Relaxed structures: MnZn

Films of MnZn with (110) faces were cut to different thicknesses. Each has the bulk's composition, and bare surfaces. The in-plane lattice was held at the bulk's, and all atoms relaxed.

The (110) surface of MnZn (Pm-3m), 4.2 Å film, spin-polarized, relaxed in PBEsol (VASP):
4
Lattice="4.1585 0 0 0 2.9405 0 0 0 15.0792" pbc="T T F"
Zn 0 1.47 6.209
Mn 2.079 0 6.726
Mn 0 0 8.353
Zn 2.079 1.47 8.87
